Relaxed structures: SiGe

Biaxial strain was applied to SiGe in the (010) plane. Positive strain is tensile. Indices refer to the conventional cell of the ordered crystal (Cm). On the cubic axes of the simpler crystal in which Si and Ge aren't told apart, (010) is of the type {110}. The atoms and the rest of the lattice relaxed, so that the only stress is the imposed one.

SiGe (Cm), -1.6% biaxial strain in the (010) plane, relaxed in PBE (GPAW):
{"group": "Cm", "cell": {"a": 12.946, "b": 4.0, "c": 5.521, "beta": 115.19}, "sites": [["Ge", "2a", 0.1671, 0.5, 0.1605], ["Ge", "2a", 0.1695, 0, 0.4219], ["Ge", "2a", 0.4965, 0.5, 0.5023], ["Si", "2a", 0.334, 0.5, 0.0741], ["Si", "2a", 0.3362, 0, 0.8421], ["Si", "2a", 0.4967, 0, 0.7491]]}

SiGe (Cm), -0.8% biaxial strain in the (010) plane, relaxed in PBE (GPAW):
{"group": "Cm", "cell": {"a": 13.051, "b": 3.983, "c": 5.566, "beta": 115.19}, "sites": [["Ge", "2a", 0.1671, 0.5, 0.1597], ["Ge", "2a", 0.1695, 0, 0.4228], ["Ge", "2a", 0.4965, 0.5, 0.5014], ["Si", "2a", 0.334, 0.5, 0.075], ["Si", "2a", 0.3362, 0, 0.8412], ["Si", "2a", 0.4967, 0, 0.75]]}

SiGe (Cm), +0.8% biaxial strain in the (010) plane, relaxed in PBE (GPAW):
{"group": "Cm", "cell": {"a": 13.261, "b": 3.955, "c": 5.655, "beta": 115.19}, "sites": [["Ge", "2a", 0.167, 0.5, 0.1582], ["Ge", "2a", 0.1695, 0, 0.4242], ["Ge", "2a", 0.4966, 0.5, 0.5], ["Si", "2a", 0.3339, 0.5, 0.0764], ["Si", "2a", 0.3363, 0, 0.8398], ["Si", "2a", 0.4967, 0, 0.7514]]}

SiGe (Cm), +1.6% biaxial strain in the (010) plane, relaxed in PBE (GPAW):
{"group": "Cm", "cell": {"a": 13.367, "b": 3.943, "c": 5.7, "beta": 115.19}, "sites": [["Ge", "2a", 0.167, 0.5, 0.1577], ["Ge", "2a", 0.1695, 0, 0.4248], ["Ge", "2a", 0.4965, 0.5, 0.4994], ["Si", "2a", 0.3339, 0.5, 0.077], ["Si", "2a", 0.3363, 0, 0.8392], ["Si", "2a", 0.4967, 0, 0.752]]}

SiGe (Cm), +1.6% biaxial strain in the (010) plane, other dimensions held, relaxed in PBE (GPAW):
{"group": "Cm", "cell": {"a": 13.367, "b": 3.969, "c": 5.7, "beta": 115.19}, "sites": [["Ge", "2a", 0.167, 0.5, 0.158], ["Ge", "2a", 0.1695, 0, 0.4243], ["Ge", "2a", 0.4965, 0.5, 0.4998], ["Si", "2a", 0.3339, 0.5, 0.0766], ["Si", "2a", 0.3363, 0, 0.8395], ["Si", "2a", 0.4966, 0, 0.7517]]}
